Relaxed structures: CsAuBr3

In CsAuBr3, one Br atom in 18 (5-fold site) was replaced by Cl, Se or Te. All runs used one cell of 30 atoms, in which the atoms and the lattice relaxed.

Cl substituting for Br (5-fold site) in CsAuBr3 (I4/mmm), 1 in 18, relaxed in r2SCAN:
30
Lattice="-7.7916 0 0 0 -7.7916 0 -3.8958 -3.8958 17.1558" pbc="T T T"
Au -7.792 -7.792 0.017
Br -6.031 -6.031 0.015
Br -1.76 -6.031 0.015
Au -3.896 -3.896 -0.001
Br -6.031 -1.76 0.015
Br -1.76 -1.76 0.015
Br -3.896 -3.896 2.443
Cs -3.896 -7.792 2.873
Cs -7.792 -3.896 2.873
Br -7.792 -7.792 3.346
Br -5.657 -5.657 5.734
Br -2.134 -5.657 5.734
Au -3.896 -3.896 5.738
Br -5.657 -2.134 5.734
Br -2.134 -2.134 5.734
Au -7.792 -7.792 5.785
Cl -7.792 -7.792 8.107
Cs -3.896 -7.792 8.563
Cs -7.792 -3.896 8.563
Br -3.896 -3.896 8.994
Br -9.551 -9.551 11.398
Br -6.033 -9.551 11.398
Au -7.792 -7.792 11.39
Br -9.551 -6.033 11.398
Br -6.033 -6.033 11.398
Au -3.896 -3.896 11.435
Br -3.896 -3.896 13.878
Cs -3.896 -7.792 14.282
Cs -7.792 -3.896 14.282
Br -7.792 -7.792 14.711

Cl substituting for Br (5-fold site) in CsAuBr3 (I4/mmm), 1 in 18, relaxed in PBE:
30
Lattice="-7.9354 0 0 0 -7.9354 0 -3.9677 -3.9677 17.6328" pbc="T T T"
Au -7.935 -7.935 0.015
Br -6.165 -6.165 0.015
Br -1.771 -6.165 0.015
Au -3.968 -3.968 0.001
Br -6.165 -1.771 0.015
Br -1.771 -1.771 0.015
Br -3.968 -3.968 2.451
Cs -3.968 -7.935 2.951
Cs -7.935 -3.968 2.951
Br -7.935 -7.935 3.496
Au -7.935 -7.935 5.939
Br -5.739 -5.739 5.892
Br -2.196 -5.739 5.892
Au -3.968 -3.968 5.897
Br -5.739 -2.196 5.892
Br -2.196 -2.196 5.892
Cl -7.935 -7.935 8.262
Cs -3.968 -7.935 8.801
Cs -7.935 -3.968 8.801
Br -3.968 -3.968 9.304
Br -9.705 -9.705 11.72
Br -6.165 -9.705 11.72
Au -7.935 -7.935 11.717
Br -9.705 -6.165 11.72
Br -6.165 -6.165 11.72
Au -3.968 -3.968 11.752
Br -3.968 -3.968 14.202
Cs -3.968 -7.935 14.68
Cs -7.935 -3.968 14.68
Br -7.935 -7.935 15.184

Se substituting for Br (5-fold site) in CsAuBr3 (I4/mmm), 1 in 18, spin-polarized, relaxed in r2SCAN:
30
Lattice="-7.8254 0 0 0 -7.8254 0 -3.9127 -3.9127 17.1939" pbc="T T T"
Au 0 0 -0.001
Br -3.913 -3.913 2.438
Cs -3.913 -7.825 2.876
Cs -7.825 -3.913 2.876
Br -7.825 -7.825 3.292
Au -3.913 -3.913 5.743
Au -7.825 -7.825 5.764
Br -5.673 -5.673 5.765
Br -2.153 -5.673 5.765
Br -5.673 -2.153 5.765
Br -2.153 -2.153 5.765
Se -7.825 -7.825 8.118
Cs -3.913 -7.825 8.59
Cs -7.825 -3.913 8.59
Br -3.913 -3.913 9.025
Br -9.587 -9.587 11.439
Br -6.064 -9.587 11.439
Au -7.825 -7.825 11.434
Br -9.587 -6.064 11.439
Br -6.064 -6.064 11.439
Au -3.913 -3.913 11.463
Br -3.913 -3.913 13.902
Cs -3.913 -7.825 14.334
Cs -7.825 -3.913 14.334
Br -7.825 -7.825 14.748
Br -9.977 -9.977 17.191
Br -5.674 -9.977 17.191
Au -7.825 -7.825 17.19
Br -9.977 -5.674 17.191
Br -5.674 -5.674 17.191

Se substituting for Br (5-fold site) in CsAuBr3 (I4/mmm), 1 in 18, spin-polarized, relaxed in PBE:
30
Lattice="-7.9703 0 0 0 -7.9703 0 -3.9852 -3.9852 17.6589" pbc="T T T"
Au -3.985 -3.985 0.002
Br -3.985 -3.985 2.452
Cs -3.985 -7.97 2.96
Cs -7.97 -3.985 2.96
Br -7.97 -7.97 3.401
Au -7.97 -7.97 5.878
Au -3.985 -3.985 5.93
Br -5.759 -5.759 5.953
Br -2.212 -5.759 5.953
Br -5.759 -2.212 5.953
Br -2.212 -2.212 5.953
Se -7.97 -7.97 8.241
Cs -3.985 -7.97 8.826
Cs -7.97 -3.985 8.826
Br -3.985 -3.985 9.334
Br -9.742 -9.742 11.735
Br -6.199 -9.742 11.735
Au -7.97 -7.97 11.732
Br -9.742 -6.199 11.735
Br -6.199 -6.199 11.735
Au -3.985 -3.985 11.778
Br -3.985 -3.985 14.223
Cs -3.985 -7.97 14.725
Cs -7.97 -3.985 14.725
Br -7.97 -7.97 15.212
Br -10.184 -10.184 17.648
Br -5.757 -10.184 17.648
Br -10.184 -5.757 17.648
Br -5.757 -5.757 17.648
Au -3.985 -3.985 17.649

Te substituting for Br (5-fold site) in CsAuBr3 (I4/mmm), 1 in 18, spin-polarized, relaxed in r2SCAN:
30
Lattice="-7.8401 0 0 0 -7.8401 0 -3.9201 -3.9201 17.3399" pbc="T T T"
Au -3.92 -3.92 -0.001
Br -3.92 -3.92 2.442
Cs -3.92 -7.84 2.881
Cs -7.84 -3.92 2.881
Br -7.84 -7.84 3.203
Au -7.84 -7.84 5.681
Br -5.681 -5.681 5.81
Br -2.159 -5.681 5.81
Au -3.92 -3.92 5.781
Br -5.681 -2.159 5.81
Br -2.159 -2.159 5.81
Te -7.84 -7.84 8.207
Cs -3.92 -7.84 8.7
Cs -7.84 -3.92 8.7
Br -3.92 -3.92 9.125
Br -9.604 -9.604 11.596
Br -6.076 -9.604 11.596
Au -7.84 -7.84 11.6
Br -9.604 -6.076 11.596
Br -6.076 -6.076 11.596
Au -3.92 -3.92 11.566
Br -3.92 -3.92 14.005
Cs -3.92 -7.84 14.482
Cs -7.84 -3.92 14.482
Br -7.84 -7.84 14.896
Br -9.998 -9.998 17.305
Br -5.682 -9.998 17.305
Br -9.998 -5.682 17.305
Br -5.682 -5.682 17.305
Au -3.92 -3.92 17.303

Te substituting for Br (5-fold site) in CsAuBr3 (I4/mmm), 1 in 18, spin-polarized, relaxed in PBE:
30
Lattice="-7.989 0 0 0 -7.989 0 -3.9945 -3.9945 17.8123" pbc="T T T"
Au -3.994 -3.994 0.006
Br -3.994 -3.994 2.458
Cs -3.995 -7.989 2.998
Cs -7.989 -3.995 2.998
Br -7.989 -7.989 3.229
Au -7.989 -7.989 5.707
Au -3.995 -3.995 6.041
Br -5.775 -5.775 6.082
Br -2.214 -5.775 6.082
Br -5.775 -2.214 6.082
Br -2.214 -2.214 6.082
Te -7.989 -7.989 8.236
Cs -3.994 -7.989 8.975
Cs -7.989 -3.994 8.975
Br -3.994 -3.994 9.452
Br -9.761 -9.761 11.86
Br -6.217 -9.761 11.86
Au -7.989 -7.989 11.862
Br -9.761 -6.217 11.86
Br -6.217 -6.217 11.86
Au -3.994 -3.994 11.894
Br -3.994 -3.994 14.336
Cs -3.995 -7.989 14.897
Cs -7.989 -3.995 14.897
Br -7.989 -7.989 15.368
Br -10.21 -10.21 17.742
Br -5.768 -10.21 17.742
Br -10.21 -5.768 17.742
Br -5.768 -5.768 17.742
Au -3.994 -3.994 17.741
